Relaxed structures: HfZr3N4

The amount of Cl in HfZr3N4 was varied, by putting it in place of one N atom (next to 2 Hf and 4 Zr) in cells of 32, 16 and 8 atoms. In each cell the atoms and the lattice relaxed.

HfZr3N4 (Imm2), relaxed in PBEsol:
{"group": "Imm2", "cell": {"a": 3.155, "b": 10.853, "c": 5.464}, "sites": [["Hf", "2b", 0, 0.5, 0.3329], ["N", "4d", 0, 0.1237, 0.997], ["N", "4d", 0, 0.3753, 0.003], ["Zr", "2a", 0, 0, 0.3337], ["Zr", "4d", 0, 0.2505, 0.6667]]}

Cl substituting for N (next to 2 Hf and 4 Zr) in HfZr3N4 (Imm2), 6.25% Cl, relaxed in r2SCAN:
32
Lattice="-6.3961 0 0 -3.1981 -0.0023 5.5413 3.1981 11.1053 -0.0045" pbc="T T T"
N -3.209 1.372 0.025
N 0.011 1.372 0.025
N -3.178 9.78 0.004
N -0.02 9.78 0.004
Zr -1.599 5.434 0.806
Hf -4.797 0.018 0.929
Hf -1.599 0.065 0.925
Zr -4.797 5.567 0.919
Zr -6.401 2.771 1.85
Zr -3.193 2.771 1.85
Zr -3.289 8.451 1.788
Zr 0.091 8.451 1.788
N -4.797 1.383 2.741
N -1.599 9.752 2.744
N -1.599 1.381 2.753
N -4.797 4.131 2.768
N -1.599 4.158 2.797
N -4.797 6.918 2.781
Cl -1.599 6.926 2.788
N -4.797 9.77 2.766
Zr -6.392 0.011 3.689
Zr -3.202 0.011 3.689
Hf -6.292 5.412 3.755
Hf -3.302 5.412 3.755
Zr -4.797 2.697 4.619
Zr -7.995 2.751 4.613
Zr -4.797 8.32 4.609
Zr -1.599 8.466 4.721
N -6.416 4.121 5.532
N -3.178 4.121 5.532
N -6.401 6.932 5.516
N -3.193 6.932 5.516

Cl substituting for N (next to 2 Hf and 4 Zr) in HfZr3N4 (Imm2), 6.25% Cl, relaxed in PBEsol:
32
Lattice="-6.3515 0 0 -3.1757 -0.0018 5.5026 3.1757 11.0047 -0.0036" pbc="T T T"
N -3.184 1.362 0.02
N 0.008 1.362 0.02
N -3.158 9.686 0.003
N -0.018 9.686 0.003
Zr -1.588 5.389 0.81
Hf -4.764 0.017 0.922
Hf -1.588 0.058 0.92
Zr -4.764 5.514 0.912
Zr -6.355 2.745 1.836
Zr -3.172 2.745 1.836
Zr -3.261 8.368 1.779
Zr 0.086 8.368 1.779
N -4.764 1.37 2.728
N -1.588 1.373 2.736
N -4.764 4.092 2.748
N -4.764 9.679 2.749
N -1.588 9.653 2.73
N -1.588 4.126 2.773
N -4.764 6.86 2.761
Cl -1.588 6.867 2.767
Zr -6.348 0.012 3.663
Zr -3.179 0.012 3.663
Hf -6.256 5.372 3.724
Hf -3.271 5.372 3.724
Zr -7.939 2.726 4.582
Zr -4.764 2.681 4.587
Zr -4.764 8.246 4.58
Zr -1.588 8.385 4.682
N -6.369 4.085 5.495
N -3.159 4.085 5.495
N -6.355 6.872 5.48
N -3.172 6.872 5.48

Cl substituting for N (next to 2 Hf and 4 Zr) in HfZr3N4 (Imm2), 12.5% Cl, relaxed in r2SCAN:
16
Lattice="1.6074 5.6312 2.7802 -1.6086 5.6365 -2.7901 -6.4533 0.0006 0.0123" pbc="T T T"
Hf -6.345 5.512 -1.781
Hf -3.358 5.581 -1.778
Zr -4.725 2.846 -0.988
Zr -1.7 2.926 -0.995
Zr -4.843 8.436 -0.928
Zr -1.601 8.583 -0.822
N -3.221 1.389 0.022
Cl -0.006 1.393 0.026
N -3.211 4.23 0.01
N -0.023 4.225 -0.013
N -6.462 7.037 -0.017
N -3.22 7.036 -0.028
N -6.43 9.893 0.017
N -3.247 9.874 -0.009
Zr -4.848 5.534 0.813
Zr -1.613 5.657 0.921

Cl substituting for N (next to 2 Hf and 4 Zr) in HfZr3N4 (Imm2), 12.5% Cl, relaxed in PBEsol:
16
Lattice="1.5977 5.573 2.7618 -1.5966 5.577 -2.7704 -6.4044 -0.0007 0.0092" pbc="T T T"
Hf -6.305 5.463 -1.776
Hf -3.316 5.518 -1.775
Zr -4.699 2.821 -0.977
Zr -1.683 2.886 -0.983
Zr -4.803 8.347 -0.924
Zr -1.589 8.484 -0.823
N -3.198 1.376 0.019
Cl -0.004 1.381 0.023
N -3.187 4.184 0.011
N -0.017 4.17 -0.011
N -6.409 6.965 -0.017
N -3.196 6.964 -0.025
N -6.383 9.794 0.012
N -3.219 9.768 -0.012
Zr -4.81 5.481 0.816
Zr -1.6 5.596 0.915

Cl substituting for N (next to 2 Hf and 4 Zr) in HfZr3N4 (Imm2), 25% Cl, relaxed in r2SCAN:
8
Lattice="-3.2223 0 0 0 0.0632 -5.6845 1.6111 -5.8547 -2.7789" pbc="T T T"
Zr -1.611 -2.753 -6.476
N 0 -4.357 -5.677
N 0 -1.384 -5.65
Hf -1.611 -0.145 -4.565
Zr 0 -2.762 -3.909
Cl -1.611 -4.403 -2.764
N -1.611 -1.433 -2.831
Zr 0 -0.042 -2.045

Cl substituting for N (next to 2 Hf and 4 Zr) in HfZr3N4 (Imm2), 25% Cl, relaxed in PBEsol:
8
Lattice="-3.2012 0 0 0 0.0463 -5.626 1.6006 -5.7808 -2.767" pbc="T T T"
Zr -1.601 -2.741 -6.431
N 0 -4.31 -5.63
N 0 -1.368 -5.608
Hf -1.601 -0.153 -4.537
Zr 0 -2.733 -3.863
N -1.601 -1.438 -2.797
Cl -1.601 -4.347 -2.748
Zr 0 -0.044 -2.003
